Relaxed structures: CsHS

Films of CsHS with (101) faces were cut to different thicknesses. Each has the bulk's composition, and bare surfaces. The in-plane lattice was held at the bulk's, and all atoms relaxed.

CsHS (I4/m), relaxed in HSE06 (VASP):
{"group": "I4/m", "cell": {"a": 8.366, "c": 9.222}, "sites": [["Cs", "4d", 0, 0.5, 0.25], ["Cs", "4e", 0, 0, 0.2317], ["H", "8h", 0.0912, 0.2407, 0.5], ["S", "8h", 0.2397, 0.7478, 0.5]]}

CsHS (I4/m), relaxed in PBEsol (GPAW):
{"group": "I4/m", "cell": {"a": 8.043, "c": 9.03}, "sites": [["Cs", "4d", 0, 0.5, 0.25], ["Cs", "4e", 0, 0, 0.2265], ["H", "8h", 0.0711, 0.2358, 0.5], ["S", "8h", 0.2356, 0.7571, 0.5]]}

The (101) surface of CsHS (I4/m), 6.0 Å film, relaxed in HSE06 (VASP):
12
Lattice="7.5008 0.0343 0 -2.8657 6.9319 0 0 0 16.2801" pbc="T T F"
H 0.751 3.641 6.485
Cs 3.9 2.406 6.597
S 0.036 2.508 6.629
Cs -1.504 6.09 6.629
S 2.262 5.968 6.68
H 1.553 6.359 7.759
H -1.507 3.661 8.522
S 5.284 4.087 9.6
S 2.875 0.58 9.651
Cs 6.513 0.717 9.683
Cs 1.55 3.93 9.651
H -0.706 6.379 9.795

The (101) surface of CsHS (I4/m), 6.0 Å film, relaxed in PBEsol (GPAW):
12
Lattice="7.2617 -0.0016 0 -2.8065 6.6975 0 0 0 16.2801" pbc="T T F"
H 0.752 3.657 6.641
Cs -1.533 5.88 6.581
Cs 3.713 2.332 6.665
S 0.008 2.494 6.715
S 2.112 5.712 6.756
H 1.354 6.16 7.825
H -1.357 3.501 8.455
S 5.147 3.949 9.524
S 2.796 0.47 9.565
Cs 6.353 0.63 9.615
H -0.754 6.005 9.639
Cs 1.531 3.781 9.699

The (101) surface of CsHS (I4/m), 6.0 Å film, relaxed in r2SCAN (VASP):
12
Lattice="7.4474 0.0278 0 -2.8511 6.8801 0 0 0 16.2801" pbc="T T F"
H 0.754 3.638 6.536
Cs 3.822 2.41 6.634
S 0.026 2.505 6.644
Cs -1.487 6.014 6.593
S 2.255 5.908 6.681
H 1.525 6.317 7.744
H -1.488 3.624 8.536
S 2.862 0.556 9.636
Cs 6.513 0.679 9.647
S 5.23 4.062 9.599
Cs 1.524 3.928 9.687
H -0.717 6.303 9.744

The (101) surface of CsHS (I4/m), 12.0 Å film, relaxed in HSE06 (VASP):
24
Lattice="7.5008 0.0343 0 -2.8657 6.9319 0 0 0 22.2857" pbc="T T F"
H 0.798 3.592 6.441
Cs 3.953 2.371 6.538
S 2.294 5.904 6.474
Cs -1.461 6.025 6.453
S 0.06 2.476 6.601
H 1.708 6.277 7.626
H -1.411 3.584 8.594
H -0.622 6.357 9.548
S 2.976 0.555 9.566
Cs 6.675 0.604 9.627
S 5.285 4.128 9.551
Cs 1.605 3.928 9.653
Cs 4.218 2.248 12.633
S 0.537 2.048 12.735
Cs -0.852 5.572 12.659
S 2.846 5.621 12.72
H 3.579 6.751 12.737
H -0.267 2.558 13.691
H 1.249 6.831 14.659
S 5.763 3.7 15.685
Cs 1.87 3.805 15.747
Cs 7.284 0.151 15.832
S 3.528 0.272 15.812
H 5.025 2.584 15.845

The (101) surface of CsHS (I4/m), 12.0 Å film, relaxed in PBEsol (GPAW):
24
Lattice="7.2617 -0.0016 0 -2.8065 6.6975 0 0 0 22.2857" pbc="T T F"
Cs -1.526 5.859 6.531
H 0.759 3.64 6.647
Cs 3.73 2.319 6.678
S -0.002 2.49 6.749
S 2.118 5.685 6.656
H 1.446 6.111 7.779
H -1.304 3.442 8.537
S 5.143 3.959 9.538
H -0.725 5.991 9.548
S 2.835 0.453 9.569
Cs 6.444 0.548 9.657
Cs 1.543 3.785 9.753
Cs 4.065 2.143 12.533
Cs -0.836 5.38 12.629
S 0.465 1.97 12.748
S 2.774 5.476 12.717
H 3.527 6.635 12.738
H -0.349 2.488 13.749
H 1.356 6.515 14.507
S 5.61 3.439 15.537
S 3.491 0.243 15.63
H 4.849 2.289 15.639
Cs 1.879 3.609 15.608
Cs 7.135 0.07 15.755

The (101) surface of CsHS (I4/m), 12.0 Å film, relaxed in r2SCAN (VASP):
24
Lattice="7.4474 0.0278 0 -2.8511 6.8801 0 0 0 22.2857" pbc="T T F"
H 0.794 3.602 6.496
S 2.287 5.867 6.526
Cs -1.449 5.969 6.47
Cs 3.87 2.385 6.576
S 0.051 2.479 6.612
H 1.644 6.254 7.646
H -1.398 3.541 8.582
S 2.93 0.53 9.573
Cs 6.627 0.587 9.616
S 5.246 4.07 9.552
H -0.653 6.275 9.555
Cs 1.576 3.913 9.684
Cs 4.2 2.21 12.601
S 0.53 2.053 12.734
Cs -0.851 5.536 12.67
S 2.846 5.593 12.713
H 3.578 6.728 12.731
H -0.273 2.554 13.703
H 1.281 6.749 14.64
S 5.725 3.644 15.674
Cs 1.906 3.738 15.71
Cs 7.225 0.154 15.816
S 3.489 0.256 15.76
H 4.982 2.521 15.79

The (101) surface of CsHS (I4/m), 18.0 Å film, relaxed in HSE06 (VASP):
36
Lattice="7.5008 0.0343 0 -2.8657 6.9319 0 0 0 28.2914" pbc="T T F"
H 0.833 3.562 6.349
Cs -1.421 5.996 6.348
Cs 3.986 2.346 6.442
S 2.333 5.876 6.367
S 0.094 2.447 6.507
H 1.748 6.25 7.519
H -1.381 3.553 8.496
S 3.017 0.524 9.461
Cs 6.721 0.564 9.525
S 5.318 4.104 9.452
H -0.583 6.327 9.453
Cs 1.635 3.908 9.557
Cs 4.261 2.196 12.486
S 0.58 2.018 12.586
Cs -0.797 5.552 12.586
S 2.883 5.594 12.656
H 3.632 6.713 12.666
H -0.166 2.524 13.587
H 1.399 6.705 14.704
H 5.102 2.551 15.626
S 5.851 3.67 15.635
S 3.519 0.28 15.706
Cs 2.03 3.678 15.706
Cs 7.339 0.137 15.805
Cs -0.402 5.322 18.735
S 1.082 1.774 18.831
Cs 4.879 1.769 18.766
H 1.817 2.902 18.838
S 3.416 5.16 18.84
H 2.614 5.677 19.795
H -0.515 2.98 20.772
S 1.14 6.783 21.784
Cs -2.753 6.884 21.849
Cs 2.655 3.234 21.944
S -1.1 3.354 21.924
H 0.4 5.668 21.942

The (101) surface of CsHS (I4/m), 18.0 Å film, relaxed in PBEsol (GPAW):
36
Lattice="7.2617 -0.0016 0 -2.8065 6.6975 0 0 0 28.2914" pbc="T T F"
Cs -1.51 5.847 6.516
H 0.775 3.628 6.631
S 2.131 5.675 6.632
Cs 3.745 2.31 6.662
S 0.013 2.479 6.736
H 1.463 6.099 7.758
H -1.29 3.431 8.526
S 5.156 3.951 9.524
H -0.71 5.982 9.54
S 2.849 0.444 9.554
Cs 6.46 0.533 9.639
Cs 1.557 3.782 9.738
Cs 4.08 2.122 12.497
Cs -0.818 5.369 12.629
S 0.486 1.954 12.686
S 2.775 5.466 12.728
H 3.543 6.615 12.731
H -0.279 2.463 13.717
H 1.43 6.431 14.574
S 3.472 0.243 15.606
H 4.87 2.278 15.56
S 5.638 3.426 15.563
Cs 1.97 3.525 15.662
Cs 7.139 0.073 15.795
Cs -0.406 5.112 18.553
Cs 4.759 1.662 18.652
S 1.108 1.753 18.737
H 1.861 2.913 18.752
S 3.257 4.941 18.767
H 2.441 5.463 19.765
H -0.312 2.796 20.534
S 1.138 6.415 21.556
Cs -2.594 6.585 21.63
S -0.98 3.219 21.66
H 0.376 5.266 21.661
Cs 2.661 3.047 21.775

The (101) surface of CsHS (I4/m), 18.0 Å film, relaxed in r2SCAN (VASP):
36
Lattice="7.4474 0.0278 0 -2.8511 6.8801 0 0 0 28.2914" pbc="T T F"
H 0.83 3.577 6.416
S 2.324 5.843 6.439
Cs -1.413 5.943 6.389
Cs 3.904 2.36 6.498
S 0.086 2.456 6.537
H 1.683 6.226 7.562
H -1.366 3.517 8.509
S 2.966 0.505 9.493
Cs 6.665 0.557 9.536
S 5.278 4.049 9.476
H -0.618 6.25 9.481
Cs 1.609 3.895 9.608
Cs 4.239 2.169 12.498
S 0.572 2.024 12.612
Cs -0.805 5.515 12.602
S 2.88 5.567 12.657
H 3.624 6.694 12.667
H -0.183 2.518 13.618
H 1.4 6.639 14.673
H 5.04 2.49 15.625
S 5.784 3.618 15.635
S 3.496 0.253 15.679
Cs 2.021 3.642 15.689
Cs 7.276 0.135 15.794
Cs -0.393 5.262 18.683
Cs 4.85 1.748 18.756
S 1.102 1.771 18.798
H 1.835 2.906 18.811
S 3.386 5.135 18.815
H 2.582 5.64 19.783
H -0.466 2.931 20.73
S 1.131 6.701 21.755
Cs -2.688 6.796 21.793
Cs 2.63 3.214 21.902
S -1.107 3.313 21.853
H 0.386 5.579 21.875
